Crystal record: CaGd2HgO5 (I4/mcm)

The starting structure is that of BaLa2ZnO5 (I4/mcm), with La replaced by Gd, Zn replaced by Hg, and Ba replaced by Ca.

Method
VASP relaxed the atoms and the lattice in PBE+U, with PBE PAW potentials (O, Ca_pv, Gd, Hg), a 520 eV cutoff, Gaussian smearing of 0.05 eV, U = 6 eV on Gd f and 5×5×5 k-points along the computed cell's own vectors. The spins are collinear and spin–orbit coupling is left out, so no moment has an orbital part. An atom's moment is the part within a sphere round it, so the atoms' moments needn't add up to the cell's. In a test, a search of spin orders like the one below ended with antiparallel spins for three in four known antiferromagnets, and with parallel ones for seven in eight ferromagnets.

Computing times, on virtual CPUs of a shared server
Method | k-points | Work | Runs | Total CPU time
PBE+U (VASP) | 5×5×5 | 1 cell of 18 atoms, relaxed | 4 | 8.9 h
A total includes any relaxation, mostly from another method's geometry, and further runs for band edges, spin states, other properties or references, whose cells and meshes can differ.

A machine-learned potential finds that the relaxed structure, once disturbed, distorts and gains about 156 meV per atom or more. The PBE+U formation energy is against the pure elements, each relaxed by the same method. It includes the fitted corrections of Wang et al. (2021) that the Materials Project uses: −0.687 eV for each O. In a test on known compounds, such values lay typically 0.05 eV per atom from measured enthalpies, and over 0.18 in one case of ten. It doesn't show whether the crystal is stable against other compounds.

Results
Property | Method and value
Net spin moment of the 18-atom cell | PBE+U gives 28.00 μB
Formation energy | PBE+U gives −2.706 eV/atom
Volume | PBE+U gives 15.07 Å³ per atom

In PBE+U the state given has parallel spins, and a gap at the computed k-points. Its spins started with sizes of 7 μB on Gd. The crystal was first relaxed from a start with parallel spins, and two other patterns of signs were then tried at that geometry. The first state is the one given. The nearest other had antiparallel spins that don't cancel, with a net moment of 14.00 μB for this cell, and lay within 1 meV per atom of Gd of it, above or below. So small a difference leaves the true order open. The relaxation kept the symmetry of the atoms and their starting spins. Any distortions of under 0.02 Å were then averaged out.

Structure
The crystal is tetragonal (I4/mcm). Its 18-atom cell in extended XYZ format, in Å:
18
Lattice="-3.3159 3.3159 6.1676 3.3159 -3.3159 6.1676 3.3159 3.3159 -6.1676" pbc="T T T"
O 4.365 1.049 1.499
O 4.365 1.049 -1.499
O -1.049 2.267 4.669
O 1.049 2.267 -1.499
O 2.267 1.049 4.669
O 2.267 1.049 7.667
O 1.049 2.267 1.499
O -1.049 2.267 7.667
O 0 0 0
O 0 0 6.168
Ca 0 0 9.251
Ca 0 0 3.084
Gd 2.176 -1.14 6.168
Gd 1.14 2.176 6.168
Gd 2.176 1.14 0
Gd 1.14 4.455 0
Hg 3.316 0 3.084
Hg 0 3.316 3.084

Spin moments in μB, in the same order of atoms:
PBE+U: −0.02 −0.02 −0.02 −0.02 −0.02 −0.02 −0.02 −0.02 −0.03 −0.03 0.00 0.00 6.84 6.84 6.84 6.84 0.00 0.00